Relaxed structures: Ge3Si3N8

Biaxial strain was applied to Ge3Si3N8 in the (0001) plane. Positive strain is tensile. The atoms and the rest of the lattice relaxed, so that the only stress is the imposed one.

Ge3Si3N8 (P-6), -1.5% biaxial strain in the (0001) plane, relaxed in PBE (VASP):
{"group": "P-6", "cell": {"a": 7.768, "c": 3.034}, "sites": [["Ge", "3k", 0.1671, 0.3976, 0.5], ["N", "1d", "1/3", "2/3", 0.5], ["N", "1e", "2/3", "1/3", 0], ["N", "3j", 0.0161, 0.3104, 0], ["N", "3k", 0.3473, 0.3075, 0.5], ["Si", "3j", 0.4129, 0.2405, 0]]}

Ge3Si3N8 (P-6), -0.75% biaxial strain in the (0001) plane, relaxed in PBE (VASP):
{"group": "P-6", "cell": {"a": 7.827, "c": 3.024}, "sites": [["Ge", "3k", 0.1686, 0.3982, 0.5], ["N", "1d", "1/3", "2/3", 0.5], ["N", "1e", "2/3", "1/3", 0], ["N", "3j", 0.0164, 0.3124, 0], ["N", "3k", 0.3464, 0.3061, 0.5], ["Si", "3j", 0.4132, 0.2392, 0]]}

Ge3Si3N8 (P-6), +0.75% biaxial strain in the (0001) plane, relaxed in PBE (VASP):
{"group": "P-6", "cell": {"a": 7.945, "c": 3.006}, "sites": [["Ge", "3k", 0.1711, 0.3993, 0.5], ["N", "1d", "1/3", "2/3", 0.5], ["N", "1e", "2/3", "1/3", 0], ["N", "3j", 0.0171, 0.3154, 0], ["N", "3k", 0.3452, 0.304, 0.5], ["Si", "3j", 0.4137, 0.2369, 0]]}
